Relaxed structures: CrTe

Films of CrTe with (11-20) faces were cut to different thicknesses. Each has the bulk's composition, and bare surfaces. The in-plane lattice was held at the bulk's, and all atoms relaxed.

The (11-20) surface of CrTe (P63/mmc), 8.2 Å film, spin-polarized, relaxed in PBE (GPAW):
16
Lattice="6.2621 0 0 0 7.1301 0 0 0 19.1748" pbc="T T F"
Te 1.566 1.377 6.33
Te 4.697 5.753 6.33
Cr 0 3.565 6.888
Cr 3.131 3.565 6.888
Cr 0 0 8.279
Cr 3.131 0 8.279
Te 4.697 2.309 8.743
Te 1.566 4.821 8.743
Te 1.566 1.256 10.432
Te 4.697 5.874 10.432
Cr 0 3.565 10.896
Cr 3.131 3.565 10.896
Cr 0 0 12.287
Cr 3.131 0 12.287
Te 4.697 2.188 12.845
Te 1.566 4.942 12.845
